Relaxed structures: MnFeNi6

In MnFeNi6, every Ni atom was replaced by Co, Pd or Pt. Each began in the structure of MnFeNi6, and the atoms and the lattice relaxed within its symmetry.

MnFePd6 (P4/mmm), spin-polarized, relaxed in PBEsol (Quantum ESPRESSO):
{"group": "P4/mmm", "cell": {"a": 3.842, "c": 7.681}, "sites": [["Fe", "1a", 0, 0, 0], ["Mn", "1b", 0, 0, 0.5], ["Pd", "1c", 0.5, 0.5, 0], ["Pd", "1d", 0.5, 0.5, 0.5], ["Pd", "4i", 0, 0.5, 0.2465]]}

MnFePd6 (P4/mmm), held on the lattice of MnFeNi6, spin-polarized, relaxed in PBEsol (Quantum ESPRESSO):
{"group": "P4/mmm", "cell": {"a": 3.5, "c": 7.004}, "sites": [["Fe", "1a", 0, 0, 0], ["Mn", "1b", 0, 0, 0.5], ["Pd", "1c", 0.5, 0.5, 0], ["Pd", "1d", 0.5, 0.5, 0.5], ["Pd", "4i", 0, 0.5, 0.2486]]}
